Computed properties of Pb4GeTe5 (I4/mmm)

Pb4GeTe5 was derived from Pb4SnTe5 (I4/mmm) by replacing Sn by Ge.

HSE06: hybrid DFT (our DFT code), gave the structure
r2SCAN: meta-GGA DFT (our DFT code), relaxed for itself
MACE-MPA-0: machine-learned potential, relaxed for itself

Computing times, on virtual CPUs of a shared AMD EPYC server
Method | k-points | One run
HSE06 (our DFT code) | 5×5×5 | 62 s on 8 CPUs
r2SCAN (our DFT code) | 5×5×5 | 64 s on 1 CPU
r2SCAN+rVV10 (VASP) | 5×5×5 | not given
DSH (our DFT code) | 3×3×3 | 47 s on 2 CPUs
MACE-MPA-0 | n/a | under 1 s on 1 CPU
One run is the wall time to compute the 10-atom cell from scratch, at fixed geometry with those k-points, plus any analysis of its bands, orbitals and charges, which differs between methods. One run of DSH (our DFT code) leaves out the run for its permittivity.

A machine-learned potential finds that this structure, once disturbed, distorts and gains at least 19 meV per atom. Spin-orbit coupling is left out of the properties listed below, though the crystal holds Pb and Te.

The crystal is tetragonal (I4/mmm). Its primitive cell in POSCAR format:
Pb4GeTe5
1.0
0 -4.5455 0
-4.5455 0 0
2.2728 -2.2728 -16.0392
Ge Te Pb
1 5 4
Direct
0 0 0
0.5 0.5 0
0.094 0.906 0.812
0.906 0.094 0.188
0.299 0.701 0.402
0.701 0.299 0.598
0.1986 0.8014 0.6029
0.8014 0.1986 0.3971
0.4017 0.5983 0.1966
0.5983 0.4017 0.8034

Band gap (eV): HSE06 gives 1.15, r2SCAN gives 0.97
Formation energy (eV/atom): HSE06 gives −0.349, r2SCAN gives −0.376, MACE-MPA-0 gives −0.336
Volume per atom (Å³): HSE06 gives 33.14, r2SCAN gives 33.42, MACE-MPA-0 gives 33.90
Bulk modulus (GPa): MACE-MPA-0 gives 39
Harmonic-mean electron mass (m_e): r2SCAN gives 1.068
Harmonic-mean hole mass (m_e): r2SCAN gives 0.11

In HSE06 the gap is direct. PBEsol in our DFT code disagrees on the harmonic-mean electron mass, giving 0.137 m_e. Local-orbital optB88-vdW in the program CP2K disagrees on the harmonic-mean electron mass, giving 0.164 m_e.

The polar vibrations of monochalcogenides of Ge, Sn or Pb are sensitive to the pseudopotential, the basis and, with a narrow gap or none, the k-mesh. Under one functional, two programs can differ on them by tens of cm⁻¹, and even on whether the cell is stable, so a difference between methods needn't come from the functional. At 0 K, PBEsol in our DFT code finds it unstable, with imaginary vibration at the zone centre (down to 96i cm⁻¹).